Ag3Cu2NiSn2 (R3m)

The starting structure is that of Cu3Sn (Fm-3m), with 1/2 of the Cu replaced by Ag and 1/6 of the Cu replaced by Ni in one ordered arrangement.

Method
PBEsol: plane-wave DFT (VASP), gave the structure
SevenNet-l3i5: machine-learned potential, relaxed for itself

Computing times, on virtual CPUs of a shared server
Method | k-points | One run
PBEsol (VASP) | 10×10×10 | 2.9 min on 4 CPUs
LAK (VASP) | 10×10×10 | 9.7 min on 12 CPUs
SevenNet-l3i5 | n/a | under 1 s on 1 CPU
One run is the wall time to compute the 8-atom cell from scratch, at fixed geometry with those k-points, plus any analysis of its bands, orbitals and charges, which differs between methods.

A machine-learned potential finds that this structure, once disturbed, distorts and gains at least 68 meV per atom. The density of states is a broadened average over interpolated bands, and can be 20% or more from the value at the Fermi level itself. The properties listed below are for a state with no moment on Ni.

Properties
Method | Formation energy (eV/atom) | Volume per atom (Å³) | Density of states at E_F (states/eV per atom)
PBEsol | 0.094 | 15.95 | 0.37
SevenNet-l3i5 | 0.085 | 16.83 | n/a

It has no band gap in PBEsol.

Stability
At 0 K, SevenNet-l3i5 finds a vibration that is very soft or unstable. In PBEsol it is unstable against its elements.

Structure
The crystal is trigonal (R3m). Its primitive cell in POSCAR format:
Ag3Cu2NiSn2
1.0
-4.4726 0 0
2.2363 -3.8734 0
2.2363 1.2911 7.364
Ni Cu Ag Sn
1 2 3 2
Direct
0.4997 0.7499 0.2496
0.2438 0.1219 0.3657
0.2613 0.6307 0.892
0.7532 0.3766 0.1298
0.5007 0.2504 0.7511
0.7433 0.8717 0.615
0.0032 0.0016 0.0048
0.9947 0.4973 0.492